Relaxed structures: TlTaF6

Films of TlTaF6 were cut with (001) or (110) faces. Each has the bulk's composition, and bare surfaces. Indices refer to the conventional cell of the ordered crystal (Fm-3m). The in-plane lattice was held at the bulk's, and all atoms relaxed.

TlTaF6 (Fm-3m), relaxed in HSE06:
{"group": "Fm-3m", "cell": {"a": 9.541}, "sites": [["F", "24e", 0, 0, 0.3004], ["Ta", "4b", 0, 0, 0.5], ["Tl", "4a", 0, 0, 0]]}

The (001) surface of TlTaF6 (Fm-3m), 9.4 Å film, relaxed in HSE06:
16
Lattice="6.7475 0 0 0 6.7475 0 0 0 21.5208" pbc="T T F"
F 0 0 6.61
Tl 3.374 3.374 8.444
Ta 0 0 8.481
F 1.349 1.349 8.52
F 5.399 1.349 8.52
F 1.349 5.399 8.52
F 5.399 5.399 8.52
F 0 0 10.41
F 3.374 3.374 11.111
F 2.025 2.025 13.001
F 4.723 2.025 13.001
Ta 3.374 3.374 13.04
F 2.025 4.723 13.001
F 4.723 4.723 13.001
Tl 0 0 13.076
F 3.374 3.374 14.911

The (001) surface of TlTaF6 (Fm-3m), 9.4 Å film, relaxed in PBEsol:
16
Lattice="6.6511 0 0 0 6.6511 0 0 0 21.5208" pbc="T T F"
F 0 0 6.643
Ta 0 0 8.517
Tl 3.326 3.326 8.469
F 1.352 1.352 8.558
F 5.299 1.352 8.558
F 1.352 5.299 8.558
F 5.299 5.299 8.558
F 0 0 10.452
F 3.326 3.326 11.068
F 1.973 1.973 12.963
F 4.678 1.973 12.963
Ta 3.326 3.326 13.004
F 1.973 4.678 12.963
F 4.678 4.678 12.963
Tl 0 0 13.052
F 3.326 3.326 14.878

The (001) surface of TlTaF6 (Fm-3m), 9.4 Å film, relaxed in r2SCAN:
16
Lattice="6.6687 0 0 0 6.6687 0 0 0 21.5208" pbc="T T F"
F 0 0 6.783
Tl 3.334 3.334 8.358
Ta 0 0 8.658
F 1.351 1.351 8.692
F 5.317 1.351 8.692
F 1.351 5.317 8.692
F 5.317 5.317 8.692
F 0 0 10.591
F 3.334 3.334 10.93
F 1.983 1.983 12.828
F 4.686 1.983 12.828
F 1.983 4.686 12.828
F 4.686 4.686 12.828
Ta 3.334 3.334 12.863
Tl 0 0 13.163
F 3.334 3.334 14.738

The (110) surface of TlTaF6 (Fm-3m), 10.0 Å film, relaxed in HSE06:
24
Lattice="6.7475 0 0 0 9.5424 0 0 0 22.3506" pbc="T T F"
F 2.025 0 6.565
F 4.722 0 6.565
Ta 3.374 0 7.866
F 3.374 1.926 7.913
F 3.374 7.616 7.913
Tl 3.374 4.771 7.956
F 2.041 0 9.248
F 4.707 0 9.248
F 1.352 4.771 9.825
F 5.396 4.771 9.825
Tl 0 0 11.175
F 0 2.881 11.175
Ta 0 4.771 11.175
F 0 6.661 11.175
F 1.352 4.771 12.526
F 5.396 4.771 12.526
F 2.041 0 13.102
F 4.707 0 13.102
F 3.374 1.926 14.437
Tl 3.374 4.771 14.395
F 3.374 7.616 14.437
Ta 3.374 0 14.485
F 2.025 0 15.785
F 4.722 0 15.785

The (110) surface of TlTaF6 (Fm-3m), 10.0 Å film, relaxed in PBEsol:
24
Lattice="6.6511 0 0 0 9.406 0 0 0 22.3506" pbc="T T F"
F 1.973 0 6.602
F 4.678 0 6.602
Ta 3.326 0 7.903
F 3.326 1.932 7.953
Tl 3.326 4.703 7.999
F 3.326 7.474 7.953
F 1.99 0 9.291
F 4.661 0 9.291
F 1.355 4.703 9.822
F 5.296 4.703 9.822
Tl 0 0 11.175
F 0 2.809 11.175
Ta 0 4.703 11.175
F 0 6.597 11.175
F 1.355 4.703 12.529
F 5.296 4.703 12.529
F 1.99 0 13.06
F 4.661 0 13.06
Ta 3.326 0 14.447
F 3.326 1.932 14.397
Tl 3.326 4.703 14.352
F 3.326 7.474 14.397
F 1.973 0 15.749
F 4.678 0 15.749

The (110) surface of TlTaF6 (Fm-3m), 10.0 Å film, relaxed in r2SCAN:
24
Lattice="6.6687 0 0 0 9.4309 0 0 0 22.3506" pbc="T T F"
F 1.984 0 6.606
F 4.685 0 6.606
Ta 3.334 0 7.907
F 3.334 1.93 7.963
Tl 3.334 4.715 7.978
F 3.334 7.501 7.963
F 2 0 9.293
F 4.669 0 9.293
F 1.356 4.715 9.823
F 5.313 4.715 9.823
Tl 0 0 11.175
F 0 2.823 11.175
Ta 0 4.715 11.175
F 0 6.608 11.175
F 1.356 4.715 12.527
F 5.313 4.715 12.527
F 2 0 13.058
F 4.669 0 13.058
Ta 3.334 0 14.443
F 3.334 1.93 14.388
Tl 3.334 4.715 14.372
F 3.334 7.501 14.388
F 1.984 0 15.744
F 4.685 0 15.744
